Relaxed structures: Cu

In pure Cu, every Cu atom was replaced by Pt or Au. Each began in the structure of Cu, and the atoms and the lattice relaxed within its symmetry.

Cu (Fm-3m), relaxed in RPBE (VASP):
{"group": "Fm-3m", "cell": {"a": 3.678}, "sites": [["Cu", "4a", 0, 0, 0]]}

Au (Fm-3m), relaxed in RPBE (VASP):
{"group": "Fm-3m", "cell": {"a": 4.196}, "sites": [["Au", "4a", 0, 0, 0]]}
